Trigonal PdSnF6 from first principles

The starting structure is a calculated one, made by putting other elements into a structure from the Materials Project or the Crystallography Open Database and relaxing it with the learned potential PET-OMat. Relaxed with PBEsol (GPAW) in place of PBEsol (our DFT code), this cell has proportions that differ by 3%, so its geometry is uncertain.

Method
Our DFT code relaxed the cell in PBEsol, with our DFT code's soft PAW datasets, plane waves to 420 eV, Gaussian smearing of 0.1 eV. A copy was also relaxed with the machine-learned potential PET-MAD-S 1.6, r2SCAN (our DFT code) and optPBE-vdW (VASP).

Computing times, on virtual CPUs of a shared AMD EPYC server
Method | k-points | One run
PBEsol (our DFT code) | 8×8×8 | 34 s on 1 CPU
optPBE-vdW (VASP) | 8×8×8 | not given
r2SCAN (our DFT code) | 8×8×8 | 26 s on 1 CPU
HSE06 (our DFT code) | 8×8×8 | 46 s on 8 CPUs
PET-MAD-S 1.6 | n/a | under 1 s on 1 CPU
PBEsol+DMFT (w2dynamics) | 8×8×8 | not given
One run is the wall time to compute the 8-atom cell from scratch, at fixed geometry with those k-points, plus any analysis of its bands, orbitals and charges, which differs between methods. DMFT's k-points and times are for primitive cells, which can have fewer atoms, and one run covers its bands and all the iterations of its loop.

optPBE-vdW is a nonlocal van der Waals functional whose exchange was fitted to molecular dimers. The density of states is a broadened average over interpolated bands, and can be 20% or more from the value at the Fermi level itself.

Structure
The crystal is trigonal (R-3). Its primitive cell in extended XYZ format, in Å:
8
Lattice="2.78 1.605 4.7638 -2.78 1.605 4.7638 0 -3.2101 4.7638" pbc="T T T"
F -0.489 -1.561 5.997
F 0.489 1.561 8.294
F -1.107 1.204 5.997
F 1.107 -1.204 8.294
F 1.596 0.357 5.997
F -1.596 -0.357 8.294
Pd 0 0 0
Sn 0 0 7.146

Properties
Method | Formation energy (eV/atom) | Volume per atom (Å³) | Density of states at E_F (states/eV per atom) | Highest phonon at Γ (cm⁻¹)
PBEsol | −1.865 | 15.94 | 0.66 | 509
PET-MAD-S 1.6 | −2.087 | 14.13 | n/a | 530
r2SCAN | −2.084 | 14.62 | 0.90 | 552
optPBE-vdW | −1.997 | 14.58 | 0.98 | n/a

It has no band gap in PBEsol, and the states at the Fermi level are mainly Pd d. In GPAW, PBEsol gives a volume per atom of 15.27 Å³ and a density of states at E_F of 0.76 states/eV per atom. The hybrid HISS in our DFT code has no result, as its electronic state failed the program's own checks. Dynamical mean-field theory (PBEsol+DMFT in w2dynamics; U = 5.2 eV and J = 0.7 eV on Pd d; a static U of 12 eV on F p) describes the paramagnet at 600 K. Such results depend on U and J, and a gap is typically 0.6 eV off. The paramagnet is an insulator, whose states are 76% Pd d just below the gap and 84% just above. It has a gap of about 3.5 eV and unscreened d moments of up to 1.8 μB.

Stability
At 0 K, PBEsol finds it unstable against strain. The hybrid HSE06 in our DFT code relaxes the crystal into a higher symmetry, or very nearly so.